Relaxed structures: Ta2Se3

Biaxial strain was applied to Ta2Se3 in the (001) plane. Positive strain is tensile. The atoms and the rest of the lattice relaxed, so that the only stress is the imposed one.

Ta2Se3 (P21/m), -3% biaxial strain in the (001) plane, relaxed in r2SCAN:
{"group": "P2_1/m", "cell": {"a": 6.412, "b": 3.323, "c": 9.43, "beta": 103.14}, "sites": [["Se", "2e", 0.0245, 0.25, 0.3405], ["Se", "2e", 0.2789, 0.25, 0.9873], ["Se", "2e", 0.4795, 0.25, 0.7043], ["Ta", "2e", 0.1112, 0.75, 0.1333], ["Ta", "2e", 0.3192, 0.75, 0.5027]]}

Ta2Se3 (P21/m), -3% biaxial strain in the (001) plane, relaxed in PBEsol:
{"group": "P2_1/m", "cell": {"a": 6.314, "b": 3.257, "c": 9.337, "beta": 102.73}, "sites": [["Se", "2e", 0.0165, 0.25, 0.3401], ["Se", "2e", 0.2836, 0.25, 0.9848], ["Se", "2e", 0.4821, 0.25, 0.7065], ["Ta", "2e", 0.1112, 0.75, 0.1351], ["Ta", "2e", 0.3132, 0.75, 0.5029]]}

Ta2Se3 (P21/m), -3% biaxial strain in the (001) plane, relaxed in HISS:
{"group": "P2_1/m", "cell": {"a": 6.362, "b": 3.317, "c": 9.334, "beta": 103.15}, "sites": [["Se", "2e", 0.0244, 0.25, 0.3407], ["Se", "2e", 0.2811, 0.25, 0.9884], ["Se", "2e", 0.4787, 0.25, 0.705], ["Ta", "2e", 0.11, 0.75, 0.132], ["Ta", "2e", 0.3199, 0.75, 0.503]]}

Ta2Se3 (P21/m), -3% biaxial strain in the (001) plane, relaxed in HSE06:
{"group": "P2_1/m", "cell": {"a": 6.375, "b": 3.298, "c": 9.38, "beta": 103.04}, "sites": [["Se", "2e", 0.0214, 0.25, 0.3405], ["Se", "2e", 0.2812, 0.25, 0.987], ["Se", "2e", 0.4803, 0.25, 0.7053], ["Ta", "2e", 0.1105, 0.75, 0.1332], ["Ta", "2e", 0.3178, 0.75, 0.5027]]}

Ta2Se3 (P21/m), -1.5% biaxial strain in the (001) plane, relaxed in r2SCAN:
{"group": "P2_1/m", "cell": {"a": 6.512, "b": 3.374, "c": 9.341, "beta": 103.76}, "sites": [["Se", "2e", 0.0284, 0.25, 0.3412], ["Se", "2e", 0.2755, 0.25, 0.9876], ["Se", "2e", 0.4775, 0.25, 0.7047], ["Ta", "2e", 0.1121, 0.75, 0.133], ["Ta", "2e", 0.3216, 0.75, 0.5019]]}

Ta2Se3 (P21/m), -1.5% biaxial strain in the (001) plane, relaxed in PBEsol:
{"group": "P2_1/m", "cell": {"a": 6.412, "b": 3.308, "c": 9.219, "beta": 103.26}, "sites": [["Se", "2e", 0.0191, 0.25, 0.3416], ["Se", "2e", 0.2801, 0.25, 0.985], ["Se", "2e", 0.4802, 0.25, 0.7072], ["Ta", "2e", 0.1119, 0.75, 0.1353], ["Ta", "2e", 0.3151, 0.75, 0.5024]]}

Ta2Se3 (P21/m), -1.5% biaxial strain in the (001) plane, relaxed in HISS:
{"group": "P2_1/m", "cell": {"a": 6.461, "b": 3.368, "c": 9.246, "beta": 103.69}, "sites": [["Se", "2e", 0.0288, 0.25, 0.3419], ["Se", "2e", 0.2769, 0.25, 0.988], ["Se", "2e", 0.4766, 0.25, 0.7057], ["Ta", "2e", 0.1117, 0.75, 0.1325], ["Ta", "2e", 0.3228, 0.75, 0.5028]]}

Ta2Se3 (P21/m), -1.5% biaxial strain in the (001) plane, relaxed in HSE06:
{"group": "P2_1/m", "cell": {"a": 6.474, "b": 3.349, "c": 9.285, "beta": 103.62}, "sites": [["Se", "2e", 0.0252, 0.25, 0.3416], ["Se", "2e", 0.2776, 0.25, 0.9873], ["Se", "2e", 0.4782, 0.25, 0.7058], ["Ta", "2e", 0.1113, 0.75, 0.1331], ["Ta", "2e", 0.3204, 0.75, 0.5022]]}

Ta2Se3 (P21/m), +1.5% biaxial strain in the (001) plane, relaxed in r2SCAN:
{"group": "P2_1/m", "cell": {"a": 6.71, "b": 3.477, "c": 9.223, "beta": 105.25}, "sites": [["Se", "2e", 0.0401, 0.25, 0.3416], ["Se", "2e", 0.2666, 0.25, 0.9869], ["Se", "2e", 0.4732, 0.25, 0.7047], ["Ta", "2e", 0.1168, 0.75, 0.1333], ["Ta", "2e", 0.3282, 0.75, 0.5001]]}

Ta2Se3 (P21/m), +1.5% biaxial strain in the (001) plane, relaxed in PBEsol:
{"group": "P2_1/m", "cell": {"a": 6.607, "b": 3.409, "c": 9.033, "beta": 104.26}, "sites": [["Se", "2e", 0.026, 0.25, 0.3443], ["Se", "2e", 0.272, 0.25, 0.9848], ["Se", "2e", 0.4782, 0.25, 0.7079], ["Ta", "2e", 0.1139, 0.75, 0.1361], ["Ta", "2e", 0.3186, 0.75, 0.5014]]}

Ta2Se3 (P21/m), +1.5% biaxial strain in the (001) plane, relaxed in HISS:
{"group": "P2_1/m", "cell": {"a": 6.658, "b": 3.471, "c": 9.132, "beta": 105.06}, "sites": [["Se", "2e", 0.0402, 0.25, 0.3426], ["Se", "2e", 0.2678, 0.25, 0.987], ["Se", "2e", 0.4743, 0.25, 0.7056], ["Ta", "2e", 0.1158, 0.75, 0.133], ["Ta", "2e", 0.3287, 0.75, 0.5017]]}

Ta2Se3 (P21/m), +1.5% biaxial strain in the (001) plane, relaxed in HSE06:
{"group": "P2_1/m", "cell": {"a": 6.671, "b": 3.451, "c": 9.154, "beta": 104.93}, "sites": [["Se", "2e", 0.0367, 0.25, 0.343], ["Se", "2e", 0.2681, 0.25, 0.9863], ["Se", "2e", 0.475, 0.25, 0.7063], ["Ta", "2e", 0.1156, 0.75, 0.1341], ["Ta", "2e", 0.3273, 0.75, 0.5016]]}

Ta2Se3 (P21/m), +3% biaxial strain in the (001) plane, relaxed in r2SCAN:
{"group": "P2_1/m", "cell": {"a": 6.81, "b": 3.528, "c": 9.206, "beta": 106.19}, "sites": [["Se", "2e", 0.0475, 0.25, 0.3406], ["Se", "2e", 0.2623, 0.25, 0.9867], ["Se", "2e", 0.4714, 0.25, 0.704], ["Ta", "2e", 0.1195, 0.75, 0.1329], ["Ta", "2e", 0.3315, 0.75, 0.4981]]}

Ta2Se3 (P21/m), +3% biaxial strain in the (001) plane, relaxed in PBEsol:
{"group": "P2_1/m", "cell": {"a": 6.705, "b": 3.459, "c": 8.956, "beta": 104.77}, "sites": [["Se", "2e", 0.0303, 0.25, 0.3454], ["Se", "2e", 0.2676, 0.25, 0.9845], ["Se", "2e", 0.4779, 0.25, 0.7082], ["Ta", "2e", 0.1152, 0.75, 0.1364], ["Ta", "2e", 0.3208, 0.75, 0.501]]}

Ta2Se3 (P21/m), +3% biaxial strain in the (001) plane, relaxed in HISS:
{"group": "P2_1/m", "cell": {"a": 6.756, "b": 3.522, "c": 9.107, "beta": 105.88}, "sites": [["Se", "2e", 0.0471, 0.25, 0.3419], ["Se", "2e", 0.2634, 0.25, 0.9866], ["Se", "2e", 0.4733, 0.25, 0.7051], ["Ta", "2e", 0.1182, 0.75, 0.1325], ["Ta", "2e", 0.3316, 0.75, 0.5001]]}

Ta2Se3 (P21/m), +3% biaxial strain in the (001) plane, relaxed in HSE06:
{"group": "P2_1/m", "cell": {"a": 6.77, "b": 3.502, "c": 9.125, "beta": 105.71}, "sites": [["Se", "2e", 0.0432, 0.25, 0.3426], ["Se", "2e", 0.2638, 0.25, 0.986], ["Se", "2e", 0.4742, 0.25, 0.7059], ["Ta", "2e", 0.1177, 0.75, 0.1338], ["Ta", "2e", 0.3301, 0.75, 0.5003]]}

Ta2Se3 (P21/m), +3% biaxial strain in the (001) plane, other dimensions held, relaxed in r2SCAN:
{"group": "P2_1/m", "cell": {"a": 6.809, "b": 3.528, "c": 9.287, "beta": 104.83}, "sites": [["Se", "2e", 0.05, 0.25, 0.3419], ["Se", "2e", 0.2597, 0.25, 0.9855], ["Se", "2e", 0.473, 0.25, 0.7039], ["Ta", "2e", 0.1184, 0.75, 0.1334], ["Ta", "2e", 0.333, 0.75, 0.5007]]}

Ta2Se3 (P21/m), +3% biaxial strain in the (001) plane, other dimensions held, relaxed in PBEsol:
{"group": "P2_1/m", "cell": {"a": 6.705, "b": 3.459, "c": 9.134, "beta": 104.17}, "sites": [["Se", "2e", 0.0338, 0.25, 0.3451], ["Se", "2e", 0.2659, 0.25, 0.9849], ["Se", "2e", 0.4786, 0.25, 0.7062], ["Ta", "2e", 0.115, 0.75, 0.1361], ["Ta", "2e", 0.3226, 0.75, 0.5017]]}

Ta2Se3 (P21/m), +3% biaxial strain in the (001) plane, other dimensions held, relaxed in HISS:
{"group": "P2_1/m", "cell": {"a": 6.756, "b": 3.522, "c": 9.197, "beta": 104.79}, "sites": [["Se", "2e", 0.0495, 0.25, 0.3427], ["Se", "2e", 0.2617, 0.25, 0.9859], ["Se", "2e", 0.4744, 0.25, 0.7047], ["Ta", "2e", 0.1172, 0.75, 0.1325], ["Ta", "2e", 0.3329, 0.75, 0.5019]]}

Ta2Se3 (P21/m), +3% biaxial strain in the (001) plane, other dimensions held, relaxed in HSE06:
{"group": "P2_1/m", "cell": {"a": 6.77, "b": 3.502, "c": 9.222, "beta": 104.58}, "sites": [["Se", "2e", 0.0459, 0.25, 0.3434], ["Se", "2e", 0.2616, 0.25, 0.985], ["Se", "2e", 0.4754, 0.25, 0.7054], ["Ta", "2e", 0.1169, 0.75, 0.134], ["Ta", "2e", 0.3316, 0.75, 0.5021]]}
